Relaxed structures: HfGeW2O10

Biaxial strain was applied to HfGeW2O10 in the (001) plane. Positive strain is tensile. Indices refer to the conventional cell of the ordered crystal (Pmm2). The atoms and the rest of the lattice relaxed, so that the only stress is the imposed one.

HfGeW2O10 (Pmm2), -1% biaxial strain in the (001) plane, relaxed in PBEsol (VASP):
{"group": "Pmm2", "cell": {"a": 3.697, "b": 7.3, "c": 6.407}, "sites": [["Ge", "1b", 0, 0.5, 0.4602], ["Hf", "1a", 0, 0, 0.4693], ["O", "1a", 0, 0, 0.1032], ["O", "1b", 0, 0.5, 0.9544], ["O", "1c", 0.5, 0, 0.3948], ["O", "1d", 0.5, 0.5, 0.5523], ["O", "2g", 0, 0.1762, 0.73], ["O", "2g", 0, 0.2897, 0.3202], ["O", "2h", 0.5, 0.2555, 0.0201], ["W", "2g", 0, 0.2464, 0.9997]]}

HfGeW2O10 (Pmm2), -2% biaxial strain in the (001) plane, relaxed in PBEsol (VASP):
{"group": "Pmm2", "cell": {"a": 3.659, "b": 7.226, "c": 6.444}, "sites": [["Ge", "1b", 0, 0.5, 0.4618], ["Hf", "1a", 0, 0, 0.469], ["O", "1a", 0, 0, 0.1026], ["O", "1b", 0, 0.5, 0.9474], ["O", "1c", 0.5, 0, 0.3891], ["O", "1d", 0.5, 0.5, 0.5588], ["O", "2g", 0, 0.1758, 0.7302], ["O", "2g", 0, 0.2901, 0.3196], ["O", "2h", 0.5, 0.2587, 0.0246], ["W", "2g", 0, 0.2462, 0.9983]]}

HfGeW2O10 (Pmm2), -3% biaxial strain in the (001) plane, relaxed in PBEsol (VASP):
{"group": "Pmm2", "cell": {"a": 3.622, "b": 7.152, "c": 6.481}, "sites": [["Ge", "1b", 0, 0.5, 0.4639], ["Hf", "1a", 0, 0, 0.4683], ["O", "1a", 0, 0, 0.1005], ["O", "1b", 0, 0.5, 0.9339], ["O", "1c", 0.5, 0, 0.383], ["O", "1d", 0.5, 0.5, 0.5649], ["O", "2g", 0, 0.1744, 0.731], ["O", "2g", 0, 0.2902, 0.3199], ["O", "2h", 0.5, 0.2662, 0.0323], ["W", "2g", 0, 0.2469, 0.9966]]}

HfGeW2O10 (Pmm2), -3% biaxial strain in the (001) plane, other dimensions held, relaxed in PBEsol (VASP):
{"group": "Pmm2", "cell": {"a": 3.622, "b": 7.152, "c": 6.372}, "sites": [["Ge", "1b", 0, 0.5, 0.4722], ["Hf", "1a", 0, 0, 0.4656], ["O", "1a", 0, 0, 0.0986], ["O", "1b", 0, 0.5, 0.9241], ["O", "1c", 0.5, 0, 0.3795], ["O", "1d", 0.5, 0.5, 0.5712], ["O", "2g", 0, 0.1741, 0.7286], ["O", "2g", 0, 0.2921, 0.3221], ["O", "2h", 0.5, 0.2701, 0.0331], ["W", "2g", 0, 0.2487, 0.9977]]}
